Relaxed structures: In4TeSSe2

Sheets with different numbers of (100) layers were taken from layered In4TeSSe2, stacked as in the bulk. Indices refer to the conventional cell of the ordered crystal (Cm). Each sheet stands free in vacuum, and its atoms and in-plane lattice relaxed.

A sheet of In4TeSSe2 (Cm), 1 layer, relaxed in PBE+D3(BJ):
8
Lattice="7.0143 0 0 0 4.0665 0 0 0 18.584" pbc="T T F"
Te 3.638 2.033 6.463
Se 0.139 0 6.742
In 2.457 0 8.018
In 6.002 2.033 8.008
In 2.497 0 10.812
In 5.964 2.033 10.802
S 3.645 2.033 11.899
Se 0.134 0 12.081

A sheet of In4TeSSe2 (Cm), 2 layers, relaxed in PBE+D3(BJ):
16
Lattice="7.0221 0 0 0 4.0738 0 0 0 26.9705" pbc="T T F"
Te 3.641 2.037 6.462
Se 0.139 0 6.732
In 2.456 0 8.009
In 6.013 2.037 7.998
In 2.499 0 10.802
In 5.977 2.037 10.792
S 3.655 2.037 11.876
Se 0.131 0 12.069
Te 2.643 0 14.89
Se 6.148 2.037 15.127
In 5.019 0 16.407
In 1.44 2.037 16.411
In 4.972 0 19.202
In 1.486 2.037 19.204
S 2.643 0 20.278
Se 6.149 2.037 20.483
